Relaxed structures: Sc3RuPt2

In Sc3RuPt2, a fraction x of the Sc atoms was replaced by Zr. Every composition used one cell of 12 atoms with 6 of these sites, and the atoms and the lattice relaxed.

Sc3RuPt2 (P4/mmm), relaxed in SG4 (VASP):
{"group": "P4/mmm", "cell": {"a": 3.283, "c": 9.346}, "sites": [["Pt", "2h", 0.5, 0.5, 0.1653], ["Ru", "1d", 0.5, 0.5, 0.5], ["Sc", "1a", 0, 0, 0], ["Sc", "2g", 0, 0, 0.3391]]}

Sc3RuPt2 (P4/mmm), relaxed in r2SCAN+D3(BJ)+SOC (our DFT code):
{"group": "P4/mmm", "cell": {"a": 3.287, "c": 9.337}, "sites": [["Pt", "2h", 0.5, 0.5, 0.1653], ["Ru", "1d", 0.5, 0.5, 0.5], ["Sc", "1a", 0, 0, 0], ["Sc", "2g", 0, 0, 0.339]]}

Sc3RuPt2 (P4/mmm), relaxed in HSE06 (our DFT code):
{"group": "P4/mmm", "cell": {"a": 3.306, "c": 9.395}, "sites": [["Pt", "2h", 0.5, 0.5, 0.1647], ["Ru", "1d", 0.5, 0.5, 0.5], ["Sc", "1a", 0, 0, 0], ["Sc", "2g", 0, 0, 0.3404]]}

ZrSc5Ru2Pt4 (I4/mmm), relaxed in PBEsol (our DFT code):
{"group": "I4/mmm", "cell": {"a": 4.65, "c": 18.833}, "sites": [["Pt", "8g", 0, 0.5, 0.0832], ["Ru", "4d", 0, 0.5, 0.25], ["Sc", "2b", 0, 0, 0.5], ["Sc", "4e", 0, 0, 0.1713], ["Sc", "4e", 0, 0, 0.3298], ["Zr", "2a", 0, 0, 0]]}

ZrSc5Ru2Pt4 (I4/mmm), relaxed in SG4 (VASP):
{"group": "I4/mmm", "cell": {"a": 4.663, "c": 18.767}, "sites": [["Pt", "8g", 0, 0.5, 0.0828], ["Ru", "4d", 0, 0.5, 0.25], ["Sc", "2b", 0, 0, 0.5], ["Sc", "4e", 0, 0, 0.171], ["Sc", "4e", 0, 0, 0.3301], ["Zr", "2a", 0, 0, 0]]}

ZrSc5Ru2Pt4 (I4/mmm), relaxed in r2SCAN+D3(BJ)+SOC (our DFT code):
{"group": "I4/mmm", "cell": {"a": 4.679, "c": 18.704}, "sites": [["Pt", "8g", 0, 0.5, 0.0826], ["Ru", "4d", 0, 0.5, 0.25], ["Sc", "2b", 0, 0, 0.5], ["Sc", "4e", 0, 0, 0.1711], ["Sc", "4e", 0, 0, 0.3303], ["Zr", "2a", 0, 0, 0]]}

Zr3Sc3Ru2Pt4 (I4/mmm), relaxed in SG4 (VASP):
{"group": "I4/mmm", "cell": {"a": 4.574, "c": 19.891}, "sites": [["Pt", "8g", 0, 0.5, 0.0858], ["Ru", "4d", 0, 0.5, 0.25], ["Sc", "2b", 0, 0, 0.5], ["Sc", "4e", 0, 0, 0.1693], ["Zr", "2a", 0, 0, 0], ["Zr", "4e", 0, 0, 0.3292]]}

Zr3Sc3Ru2Pt4 (I4/mmm), relaxed in r2SCAN+D3(BJ)+SOC (our DFT code):
{"group": "I4/mmm", "cell": {"a": 4.594, "c": 19.846}, "sites": [["Pt", "8g", 0, 0.5, 0.0855], ["Ru", "4d", 0, 0.5, 0.25], ["Sc", "2b", 0, 0, 0.5], ["Sc", "4e", 0, 0, 0.1691], ["Zr", "2a", 0, 0, 0], ["Zr", "4e", 0, 0, 0.3294]]}

Zr3Sc3Ru2Pt4 (I4/mmm), relaxed in HSE06 (our DFT code):
{"group": "I4/mmm", "cell": {"a": 4.608, "c": 19.991}, "sites": [["Pt", "8g", 0, 0.5, 0.0859], ["Ru", "4d", 0, 0.5, 0.25], ["Sc", "2b", 0, 0, 0.5], ["Sc", "4e", 0, 0, 0.1693], ["Zr", "2a", 0, 0, 0], ["Zr", "4e", 0, 0, 0.3286]]}

Zr5ScRu2Pt4 (I4mm), relaxed in PBEsol (our DFT code):
{"group": "I4mm", "cell": {"a": 4.548, "c": 20.428}, "sites": [["Pt", "4b", 0, 0.5, 0.0907], ["Pt", "4b", 0, 0.5, 0.4096], ["Ru", "4b", 0, 0.5, 0.25], ["Sc", "2a", 0, 0, 0.1696], ["Zr", "2a", 0, 0, 0.0024], ["Zr", "2a", 0, 0, 0.3283], ["Zr", "2a", 0, 0, 0.4995], ["Zr", "2a", 0, 0, 0.6703], ["Zr", "2a", 0, 0, 0.8294]]}

Zr5ScRu2Pt4 (I4mm), relaxed in SG4 (VASP):
{"group": "I4mm", "cell": {"a": 4.551, "c": 20.415}, "sites": [["Pt", "4b", 0, 0.5, 0.0904], ["Pt", "4b", 0, 0.5, 0.4097], ["Ru", "4b", 0, 0.5, 0.25], ["Sc", "2a", 0, 0, 0.1696], ["Zr", "2a", 0, 0, 0.0024], ["Zr", "2a", 0, 0, 0.3284], ["Zr", "2a", 0, 0, 0.4994], ["Zr", "2a", 0, 0, 0.6702], ["Zr", "2a", 0, 0, 0.8295]]}

Zr5ScRu2Pt4 (I4mm), relaxed in r2SCAN+D3(BJ)+SOC (our DFT code):
{"group": "I4mm", "cell": {"a": 4.565, "c": 20.47}, "sites": [["Pt", "4b", 0, 0.5, 0.0911], ["Pt", "4b", 0, 0.5, 0.409], ["Ru", "4b", 0, 0.5, 0.2501], ["Sc", "2a", 0, 0, 0.1695], ["Zr", "2a", 0, 0, 0.0028], ["Zr", "2a", 0, 0, 0.3283], ["Zr", "2a", 0, 0, 0.4993], ["Zr", "2a", 0, 0, 0.6702], ["Zr", "2a", 0, 0, 0.8296]]}

Zr3RuPt2 (P4/mmm), relaxed in r2SCAN (our DFT code):
{"group": "P4/mmm", "cell": {"a": 3.251, "c": 10.357}, "sites": [["Pt", "2h", 0.5, 0.5, 0.1837], ["Ru", "1d", 0.5, 0.5, 0.5], ["Zr", "1a", 0, 0, 0], ["Zr", "2g", 0, 0, 0.3401]]}

Zr3RuPt2 (P4/mmm), relaxed in PBEsol (our DFT code):
{"group": "P4/mmm", "cell": {"a": 3.221, "c": 10.279}, "sites": [["Pt", "2h", 0.5, 0.5, 0.1816], ["Ru", "1d", 0.5, 0.5, 0.5], ["Zr", "1a", 0, 0, 0], ["Zr", "2g", 0, 0, 0.3405]]}

Zr3RuPt2 (P4/mmm), relaxed in SG4 (VASP):
{"group": "P4/mmm", "cell": {"a": 3.223, "c": 10.269}, "sites": [["Pt", "2h", 0.5, 0.5, 0.1813], ["Ru", "1d", 0.5, 0.5, 0.5], ["Zr", "1a", 0, 0, 0], ["Zr", "2g", 0, 0, 0.3402]]}

Zr3RuPt2 (P4/mmm), relaxed in r2SCAN+D3(BJ)+SOC (our DFT code):
{"group": "P4/mmm", "cell": {"a": 3.238, "c": 10.276}, "sites": [["Pt", "2h", 0.5, 0.5, 0.1826], ["Ru", "1d", 0.5, 0.5, 0.5], ["Zr", "1a", 0, 0, 0], ["Zr", "2g", 0, 0, 0.3399]]}

Zr3RuPt2 (P4/mmm), relaxed in HSE06 (our DFT code):
{"group": "P4/mmm", "cell": {"a": 3.246, "c": 10.343}, "sites": [["Pt", "2h", 0.5, 0.5, 0.1887], ["Ru", "1d", 0.5, 0.5, 0.5], ["Zr", "1a", 0, 0, 0], ["Zr", "2g", 0, 0, 0.3403]]}
